Relaxed structures: NbRh

In NbRh, one Rh atom in 16 was replaced by Na or Ta. All runs used one cell of 32 atoms, in which the atoms and the lattice relaxed.

NbRh (P4/mmm), relaxed in HSEsol:
{"group": "P4/mmm", "cell": {"a": 2.816, "c": 3.806}, "sites": [["Nb", "1a", 0, 0, 0], ["Rh", "1d", 0.5, 0.5, 0.5]]}

Na substituting for Rh in NbRh (P4/mmm), 1 in 16, relaxed in r2SCAN:
{"group": "I4/mmm", "cell": {"a": 8.114, "c": 15.395}, "sites": [["Na", "2b", 0, 0, 0.5], ["Nb", "16n", 0, 0.2394, 0.1266], ["Nb", "16n", 0, 0.2672, 0.3733], ["Rh", "2a", 0, 0, 0], ["Rh", "4c", 0, 0.5, 0], ["Rh", "4d", 0, 0.5, 0.25], ["Rh", "4e", 0, 0, 0.2662], ["Rh", "8f", 0.25, 0.25, 0.25], ["Rh", "8h", 0.2496, 0.2496, 0]]}

Na substituting for Rh in NbRh (P4/mmm), 1 in 16, relaxed in PBEsol:
{"group": "I4/mmm", "cell": {"a": 8.044, "c": 15.352}, "sites": [["Na", "2b", 0, 0, 0.5], ["Nb", "16n", 0, 0.2406, 0.1262], ["Nb", "16n", 0, 0.2661, 0.3729], ["Rh", "2a", 0, 0, 0], ["Rh", "4c", 0, 0.5, 0], ["Rh", "4d", 0, 0.5, 0.25], ["Rh", "4e", 0, 0, 0.2634], ["Rh", "8f", 0.25, 0.25, 0.25], ["Rh", "8h", 0.2492, 0.2492, 0]]}

Na substituting for Rh in NbRh (P4/mmm), 1 in 16, relaxed in HSE06:
{"group": "I4/mmm", "cell": {"a": 8.079, "c": 15.317}, "sites": [["Na", "2b", 0, 0, 0.5], ["Nb", "16n", 0, 0.2381, 0.1266], ["Nb", "16n", 0, 0.2685, 0.3734], ["Rh", "2a", 0, 0, 0], ["Rh", "4c", 0, 0.5, 0], ["Rh", "4d", 0, 0.5, 0.25], ["Rh", "4e", 0, 0, 0.268], ["Rh", "8f", 0.25, 0.25, 0.25], ["Rh", "8h", 0.25, 0.25, 0.5]]}

Na substituting for Rh in NbRh (P4/mmm), 1 in 16, relaxed in HSEsol:
{"group": "I4/mmm", "cell": {"a": 8.017, "c": 15.225}, "sites": [["Na", "2b", 0, 0, 0.5], ["Nb", "16n", 0, 0.2386, 0.1266], ["Nb", "16n", 0, 0.2679, 0.3734], ["Rh", "2a", 0, 0, 0], ["Rh", "4c", 0, 0.5, 0], ["Rh", "4d", 0, 0.5, 0.25], ["Rh", "4e", 0, 0, 0.2668], ["Rh", "8f", 0.25, 0.25, 0.25], ["Rh", "8h", 0.2499, 0.2499, 0]]}

Ta substituting for Rh in NbRh (P4/mmm), 1 in 16, relaxed in r2SCAN:
{"group": "I4/mmm", "cell": {"a": 8.11, "c": 15.428}, "sites": [["Nb", "16n", 0, 0.2382, 0.1248], ["Nb", "16n", 0, 0.2668, 0.3713], ["Rh", "2a", 0, 0, 0], ["Rh", "4c", 0, 0.5, 0], ["Rh", "4d", 0, 0.5, 0.25], ["Rh", "4e", 0, 0, 0.266], ["Rh", "8f", 0.25, 0.25, 0.25], ["Rh", "8h", 0.2468, 0.2468, 0.5], ["Ta", "2b", 0, 0, 0.5]]}

Ta substituting for Rh in NbRh (P4/mmm), 1 in 16, relaxed in PBEsol:
{"group": "I4/mmm", "cell": {"a": 8.034, "c": 15.399}, "sites": [["Nb", "16n", 0, 0.2397, 0.1245], ["Nb", "16n", 0, 0.2653, 0.371], ["Rh", "2a", 0, 0, 0], ["Rh", "4c", 0, 0.5, 0], ["Rh", "4d", 0, 0.5, 0.25], ["Rh", "4e", 0, 0, 0.2627], ["Rh", "8f", 0.25, 0.25, 0.25], ["Rh", "8h", 0.2468, 0.2468, 0.5], ["Ta", "2b", 0, 0, 0.5]]}

Ta substituting for Rh in NbRh (P4/mmm), 1 in 16, relaxed in HSE06:
{"group": "I4/mmm", "cell": {"a": 8.082, "c": 15.344}, "sites": [["Nb", "16n", 0, 0.2364, 0.1247], ["Nb", "16n", 0, 0.269, 0.3711], ["Rh", "2a", 0, 0, 0], ["Rh", "4c", 0, 0.5, 0], ["Rh", "4d", 0, 0.5, 0.25], ["Rh", "4e", 0, 0, 0.2694], ["Rh", "8f", 0.25, 0.25, 0.25], ["Rh", "8h", 0.2463, 0.2463, 0.5], ["Ta", "2b", 0, 0, 0.5]]}

Ta substituting for Rh in NbRh (P4/mmm), 1 in 16, relaxed in HSEsol:
{"group": "I4/mmm", "cell": {"a": 8.018, "c": 15.263}, "sites": [["Nb", "16n", 0, 0.2369, 0.1247], ["Nb", "16n", 0, 0.2688, 0.371], ["Rh", "2a", 0, 0, 0], ["Rh", "4c", 0, 0.5, 0], ["Rh", "4d", 0, 0.5, 0.25], ["Rh", "4e", 0, 0, 0.2683], ["Rh", "8f", 0.25, 0.25, 0.25], ["Rh", "8h", 0.2464, 0.2464, 0.5], ["Ta", "2b", 0, 0, 0.5]]}
